Relaxed structures: ZrTi3O8

One point defect at a time was put into ZrTi3O8: O vacancy (site 6 of 8); O vacancy (site 8 of 8); Li interstitial. The perfect cell has 24 atoms. Its lattice was held, and the atoms relaxed.

ZrTi3O8 (P1), relaxed in PBE (VASP):
24
Lattice="-4.1733 0.1396 -5.298 4.8565 4.8401 -0.0063 5.0452 -5.0254 0.1227" pbc="T T T"
O -1.475 1.503 -5.006
O 3.476 1.41 -4.948
O 0.273 -0.914 -4.559
O 5.224 -1.006 -4.501
Zr -2.922 0.282 -4.154
Zr 2.029 0.19 -4.096
Ti 4.322 -2.317 -3.574
Ti 4.228 2.615 -3.638
O 0.737 1.57 -3.253
O 5.688 1.477 -3.195
O 2.663 3.556 -2.95
O 2.758 -1.377 -2.886
O 3.002 1.079 -2.281
O 3.096 -3.854 -2.217
O 0.037 -1.465 -1.87
O 4.988 -1.557 -1.812
Ti 1.523 2.209 -1.504
Ti 1.617 -2.723 -1.44
Ti 3.678 4.607 -1.185
Ti 3.773 -0.326 -1.12
O 5.304 0.916 -0.651
O 5.398 -4.017 -0.587
O 2.187 -1.157 -0.407
O 7.138 -1.25 -0.349

A neutral O vacancy (site 6 of 8) in ZrTi3O8 (P1), 24-atom cell, relaxed in PBE (VASP):
23
Lattice="-4.1733 0.1396 -5.298 4.8565 4.8401 -0.0063 5.0452 -5.0254 0.1227" pbc="T T T"
O -1.471 1.406 -5.014
O 3.405 1.508 -4.992
O 0.239 -0.899 -4.59
O 5.24 -1.05 -4.499
Zr 2.006 0.192 -4.117
Zr -2.975 0.315 -4.115
Ti 4.186 2.647 -3.655
Ti 4.296 -2.346 -3.552
O 0.721 1.549 -3.261
O 5.678 1.492 -3.212
O 2.659 3.586 -2.955
O 2.755 -1.342 -2.76
O 3.001 1.118 -2.319
O 3.133 -3.847 -2.23
O 5.022 -1.59 -1.828
O 0.105 -1.419 -1.849
Ti 1.515 2.194 -1.511
Ti 1.661 -2.757 -1.444
Ti 3.807 -0.295 -1.157
Ti 3.712 4.578 -1.186
O 5.305 0.906 -0.652
O 5.399 -4.046 -0.575
O 7.156 -1.294 -0.299

A neutral O vacancy (site 8 of 8) in ZrTi3O8 (P1), 24-atom cell, relaxed in PBE (VASP):
23
Lattice="-4.1733 0.1396 -5.298 4.8565 4.8401 -0.0063 5.0452 -5.0254 0.1227" pbc="T T T"
O -1.391 1.352 -4.958
O 3.486 1.367 -4.91
O 0.326 -0.986 -4.597
Zr 1.985 0.224 -4.078
Zr -2.91 0.29 -4.136
Ti 4.233 -2.206 -3.729
Ti 4.211 2.617 -3.637
O 0.722 1.671 -3.335
O 5.641 1.436 -3.208
O 2.752 -1.328 -2.855
O 2.652 3.574 -2.926
O 2.937 1.101 -2.255
O 3.032 -3.834 -2.187
O 5.045 -1.441 -1.946
O 4.894 3.362 -1.853
Ti 1.46 2.252 -1.579
Ti 6.434 2.107 -1.446
Ti 8.747 -0.365 -1.07
Ti 3.736 -0.319 -1.12
O 5.413 -4.035 -0.59
O 5.309 0.877 -0.646
O 2.186 -1.202 -0.366
O 7.376 -1.402 -0.141

A neutral Li interstitial in ZrTi3O8 (P1), 24-atom cell, spin-polarized, relaxed in PBE (VASP):
25
Lattice="-4.1733 0.1396 -5.298 4.8565 4.8401 -0.0063 5.0452 -5.0254 0.1227" pbc="T T T"
O -1.408 1.518 -5.057
O 3.477 1.421 -4.935
Li 1.568 2.657 -4.618
O 5.242 -1.04 -4.45
O 0.244 -0.903 -4.509
Zr -2.878 0.358 -4.18
Zr 2.062 0.095 -4.111
Ti 4.217 2.589 -3.6
Ti 4.285 -2.355 -3.446
O 0.768 1.545 -3.282
O 5.657 1.415 -3.181
O 2.542 3.454 -3.115
O 2.621 -1.532 -3.008
O 3.183 -3.891 -2.267
O 3.016 1.005 -2.311
O 4.82 3.373 -1.861
O 4.911 -1.552 -1.774
Ti 1.728 -2.7 -1.572
Ti 1.578 2.254 -1.54
Ti 8.827 -0.363 -0.955
Ti 3.826 -0.202 -0.99
O 5.419 -3.973 -0.555
O 5.352 0.973 -0.602
O 7.152 -1.204 -0.42
O 2.128 -1.142 -0.448
